Relaxed structures: TiNi2Sn

Hydrostatic pressure was applied to TiNi2Sn. The atoms and the lattice relaxed at each pressure.

TiNi2Sn (Fm-3m), at 2 GPa, relaxed in PBEsol (VASP):
{"group": "Fm-3m", "cell": {"a": 6.016}, "sites": [["Ni", "8c", 0.25, 0.25, 0.25], ["Sn", "4a", 0, 0, 0], ["Ti", "4b", 0, 0, 0.5]]}

TiNi2Sn (Fm-3m), at 2 GPa, relaxed in LDA (GPAW):
{"group": "Fm-3m", "cell": {"a": 5.952}, "sites": [["Ni", "8c", 0.25, 0.25, 0.25], ["Sn", "4a", 0, 0, 0], ["Ti", "4b", 0, 0, 0.5]]}

TiNi2Sn (Fm-3m), at 4 GPa, relaxed in PBEsol (VASP):
{"group": "Fm-3m", "cell": {"a": 5.995}, "sites": [["Ni", "8c", 0.25, 0.25, 0.25], ["Sn", "4a", 0, 0, 0], ["Ti", "4b", 0, 0, 0.5]]}

TiNi2Sn (Fm-3m), at 4 GPa, relaxed in LDA (GPAW):
{"group": "Fm-3m", "cell": {"a": 5.932}, "sites": [["Ni", "8c", 0.25, 0.25, 0.25], ["Sn", "4a", 0, 0, 0], ["Ti", "4b", 0, 0, 0.5]]}

TiNi2Sn (Fm-3m), at 6 GPa, relaxed in PBEsol (VASP):
{"group": "Fm-3m", "cell": {"a": 5.974}, "sites": [["Ni", "8c", 0.25, 0.25, 0.25], ["Sn", "4a", 0, 0, 0], ["Ti", "4b", 0, 0, 0.5]]}

TiNi2Sn (Fm-3m), at 6 GPa, relaxed in LDA (GPAW):
{"group": "Fm-3m", "cell": {"a": 5.914}, "sites": [["Ni", "8c", 0.25, 0.25, 0.25], ["Sn", "4a", 0, 0, 0], ["Ti", "4b", 0, 0, 0.5]]}

TiNi2Sn (Fm-3m), at 8 GPa, relaxed in PBEsol (VASP):
{"group": "Fm-3m", "cell": {"a": 5.955}, "sites": [["Ni", "8c", 0.25, 0.25, 0.25], ["Sn", "4a", 0, 0, 0], ["Ti", "4b", 0, 0, 0.5]]}

TiNi2Sn (Fm-3m), at 8 GPa, relaxed in LDA (GPAW):
{"group": "Fm-3m", "cell": {"a": 5.896}, "sites": [["Ni", "8c", 0.25, 0.25, 0.25], ["Sn", "4a", 0, 0, 0], ["Ti", "4b", 0, 0, 0.5]]}

TiNi2Sn (Fm-3m), at 8 GPa, relaxed in r2SCAN (VASP):
{"group": "Fm-3m", "cell": {"a": 5.985}, "sites": [["Ni", "8c", 0.25, 0.25, 0.25], ["Sn", "4a", 0, 0, 0], ["Ti", "4b", 0, 0, 0.5]]}
